Relaxed structures: TaPO5

In TaPO5, a fraction x of the Ta atoms was replaced by V. Every composition used one cell of 14 atoms with 2 of these sites, and the atoms and the lattice relaxed.

TaPO5 (P4/nmm), relaxed in r2SCAN (VASP):
{"group": "P4/nmm", "origin": 2, "cell": {"a": 6.451, "c": 3.996}, "sites": [["O", "2c", 0.25, 0.25, 0.278], ["O", "8i", 0.056, 0.75, 0.2177], ["P", "2a", 0.25, 0.75, 0], ["Ta", "2c", 0.25, 0.25, 0.7335]]}

TaPO5 (P4/nmm), relaxed in vdW-DF3-opt2 (Quantum ESPRESSO):
{"group": "P4/nmm", "origin": 2, "cell": {"a": 6.491, "c": 3.982}, "sites": [["O", "2c", 0.25, 0.25, 0.2734], ["O", "8i", 0.0556, 0.75, 0.2222], ["P", "2a", 0.25, 0.75, 0], ["Ta", "2c", 0.25, 0.25, 0.7361]]}

TaVP2O10 (P4mm), relaxed in PBEsol (VASP):
{"group": "P4mm", "cell": {"a": 6.313, "c": 4.078}, "sites": [["O", "1a", 0, 0, 0.2747], ["O", "1b", 0.5, 0.5, 0.6786], ["O", "4e", 0, 0.3068, 0.785], ["O", "4f", 0.2033, 0.5, 0.2198], ["P", "2c", 0, 0.5, 0.0107], ["Ta", "1a", 0, 0, 0.7192], ["V", "1b", 0.5, 0.5, 0.287]]}

TaVP2O10 (P4mm), relaxed in vdW-DF3-opt2 (Quantum ESPRESSO):
{"group": "P4mm", "cell": {"a": 6.333, "c": 4.073}, "sites": [["O", "1a", 0, 0, 0.2711], ["O", "1b", 0.5, 0.5, 0.6827], ["O", "4e", 0, 0.3073, 0.7818], ["O", "4f", 0.2028, 0.5, 0.2225], ["P", "2c", 0, 0.5, 0.0105], ["Ta", "1a", 0, 0, 0.7184], ["V", "1b", 0.5, 0.5, 0.2896]]}

TaVP2O10 (P4mm), relaxed in optB88-vdW (SIESTA):
{"group": "P4mm", "cell": {"a": 6.343, "c": 4.055}, "sites": [["O", "1a", 0, 0, 0.2677], ["O", "1b", 0.5, 0.5, 0.6896], ["O", "4e", 0, 0.307, 0.7768], ["O", "4f", 0.203, 0.5, 0.2266], ["P", "2c", 0, 0.5, 0.01], ["Ta", "1a", 0, 0, 0.717], ["V", "1b", 0.5, 0.5, 0.292]]}

VPO5 (P4/nmm), unstable to distortion according to a learned potential, relaxed in r2SCAN (VASP):
{"group": "P4/nmm", "origin": 2, "cell": {"a": 6.108, "c": 4.316}, "sites": [["O", "2c", 0.25, 0.25, 0.3388], ["O", "8i", 0.049, 0.75, 0.2087], ["P", "2a", 0.25, 0.75, 0], ["V", "2c", 0.25, 0.25, 0.7079]]}

VPO5 (P4/nmm), unstable to distortion according to a learned potential, relaxed in PBEsol (VASP):
{"group": "P4/nmm", "origin": 2, "cell": {"a": 6.121, "c": 4.366}, "sites": [["O", "2c", 0.25, 0.25, 0.346], ["O", "8i", 0.0481, 0.75, 0.2077], ["P", "2a", 0.25, 0.75, 0], ["V", "2c", 0.25, 0.25, 0.7104]]}

VPO5 (P4/nmm), unstable to distortion according to a learned potential, relaxed in optB88-vdW (SIESTA):
{"group": "P4/nmm", "origin": 2, "cell": {"a": 6.164, "c": 4.189}, "sites": [["O", "2c", 0.25, 0.25, 0.3155], ["O", "8i", 0.0488, 0.75, 0.2223], ["P", "2a", 0.25, 0.75, 0], ["V", "2c", 0.25, 0.25, 0.6999]]}
